Relaxed structures: PbTiO3

Shear strain was applied to PbTiO3 between [110] and [001]. The strain is the decrease of the right angle between them, in hundredths of a radian. Only the atoms relaxed in the strained cells.

PbTiO3 (P4mm), relaxed in HSE06:
{"group": "P4mm", "cell": {"a": 3.807, "c": 4.687}, "sites": [["O", "1b", 0.5, 0.5, 0.8494], ["O", "2c", 0, 0.5, 0.372], ["Pb", "1a", 0, 0, 0.0419], ["Ti", "1b", 0.5, 0.5, 0.4834]]}

PbTiO3 (P4mm), relaxed in r2SCAN+SOC:
{"group": "P4mm", "cell": {"a": 3.84, "c": 4.507}, "sites": [["O", "1b", 0.5, 0.5, 0.8638], ["O", "2c", 0, 0.5, 0.3735], ["Pb", "1a", 0, 0, 0.0295], ["Ti", "1b", 0.5, 0.5, 0.4785]]}

PbTiO3 (P4mm), +0.75% shear strain between [110] and [001], relaxed in HSE06:
{"group": "Cm", "cell": {"a": 5.385, "b": 5.385, "c": 4.688, "beta": 90.43}, "sites": [["O", "2a", 0.0011, 0.5, 0.8494], ["O", "4b", 0.2505, 0.2503, 0.3721], ["Pb", "2a", 0.4978, 0.5, 0.0418], ["Ti", "2a", 0, 0.5, 0.4834]]}

PbTiO3 (P4mm), +0.75% shear strain between [110] and [001], relaxed in PBEsol (doubtful: it relaxed to a cell whose proportions differ from the given one's by over 8%):
{"group": "Cm", "cell": {"a": 5.459, "b": 5.459, "c": 4.262, "beta": 90.43}, "sites": [["O", "2a", 0.0009, 0.5, 0.8818], ["O", "4b", 0.251, 0.2505, 0.3799], ["Pb", "2a", 0.4976, 0.5, 0.0087], ["Ti", "2a", 0.4994, 0, 0.4685]]}

PbTiO3 (P4mm), +0.75% shear strain between [110] and [001], relaxed in r2SCAN:
{"group": "Cm", "cell": {"a": 5.434, "b": 5.433, "c": 4.486, "beta": 90.43}, "sites": [["O", "2a", 0.001, 0.5, 0.8657], ["O", "4b", 0.2508, 0.2504, 0.3747], ["Pb", "2a", 0.4978, 0.5, 0.0261], ["Ti", "2a", 0.4997, 0, 0.4776]]}

PbTiO3 (P4mm), +0.75% shear strain between [110] and [001], relaxed in r2SCAN+SOC:
{"group": "Cm", "cell": {"a": 5.431, "b": 5.431, "c": 4.507, "beta": 90.43}, "sites": [["O", "2a", 0.001, 0.5, 0.8639], ["O", "4b", 0.2508, 0.2504, 0.3735], ["Pb", "2a", 0.4977, 0.5, 0.0295], ["Ti", "2a", 0.4998, 0, 0.4785]]}

PbTiO3 (P4mm), +1.5% shear strain between [110] and [001], relaxed in HSE06:
{"group": "Cm", "cell": {"a": 5.385, "b": 5.385, "c": 4.688, "beta": 90.87}, "sites": [["O", "2a", 0.0024, 0.5, 0.8494], ["O", "4b", 0.2511, 0.2507, 0.3721], ["Pb", "2a", 0.4955, 0.5, 0.0418], ["Ti", "2a", 0.4999, 0, 0.4834]]}

PbTiO3 (P4mm), +1.5% shear strain between [110] and [001], relaxed in PBEsol (doubtful: it relaxed to a cell whose proportions differ from the given one's by over 8%):
{"group": "Cm", "cell": {"a": 5.459, "b": 5.459, "c": 4.262, "beta": 90.86}, "sites": [["O", "2a", 0.0018, 0.5, 0.8818], ["O", "4b", 0.252, 0.2509, 0.3799], ["Pb", "2a", 0.4953, 0.5, 0.0086], ["Ti", "2a", 0.4988, 0, 0.4685]]}

PbTiO3 (P4mm), +1.5% shear strain between [110] and [001], relaxed in r2SCAN:
{"group": "Cm", "cell": {"a": 5.434, "b": 5.433, "c": 4.486, "beta": 90.86}, "sites": [["O", "2a", 0.0019, 0.5, 0.8658], ["O", "4b", 0.2515, 0.2508, 0.3747], ["Pb", "2a", 0.4956, 0.5, 0.026], ["Ti", "2a", 0.4994, 0, 0.4775]]}

PbTiO3 (P4mm), +1.5% shear strain between [110] and [001], relaxed in r2SCAN+SOC:
{"group": "Cm", "cell": {"a": 5.431, "b": 5.431, "c": 4.507, "beta": 90.86}, "sites": [["O", "2a", 0.002, 0.5, 0.8639], ["O", "4b", 0.2515, 0.2508, 0.3735], ["Pb", "2a", 0.4954, 0.5, 0.0294], ["Ti", "2a", 0.4995, 0, 0.4785]]}

PbTiO3 (P4mm), +2.25% shear strain between [110] and [001], relaxed in HSE06:
{"group": "Cm", "cell": {"a": 5.385, "b": 5.385, "c": 4.688, "beta": 91.3}, "sites": [["O", "2a", 0.4965, 0, 0.1506], ["O", "4b", 0.2482, 0.249, 0.6279], ["Pb", "2a", 0.0068, 0, 0.9582], ["Ti", "2a", 0.0003, 0.5, 0.5167]]}

PbTiO3 (P4mm), +2.25% shear strain between [110] and [001], relaxed in PBEsol (doubtful: it relaxed to a cell whose proportions differ from the given one's by over 8%):
{"group": "Cm", "cell": {"a": 5.459, "b": 5.459, "c": 4.262, "beta": 91.29}, "sites": [["O", "2a", 0.0027, 0.5, 0.8819], ["O", "4b", 0.253, 0.2514, 0.38], ["Pb", "2a", 0.493, 0.5, 0.0085], ["Ti", "2a", 0.4983, 0, 0.4684]]}

PbTiO3 (P4mm), +2.25% shear strain between [110] and [001], relaxed in r2SCAN:
{"group": "Cm", "cell": {"a": 5.434, "b": 5.433, "c": 4.486, "beta": 91.29}, "sites": [["O", "2a", 0.4971, 0, 0.1342], ["O", "4b", 0.2477, 0.2489, 0.6252], ["Pb", "2a", 0.0065, 0, 0.974], ["Ti", "2a", 0.0009, 0.5, 0.5225]]}

PbTiO3 (P4mm), +2.25% shear strain between [110] and [001], relaxed in r2SCAN+SOC:
{"group": "Cm", "cell": {"a": 5.431, "b": 5.431, "c": 4.507, "beta": 91.29}, "sites": [["O", "2a", 0.497, 0, 0.1361], ["O", "4b", 0.2477, 0.2488, 0.6264], ["Pb", "2a", 0.0068, 0, 0.9707], ["Ti", "2a", 0.0007, 0.5, 0.5216]]}
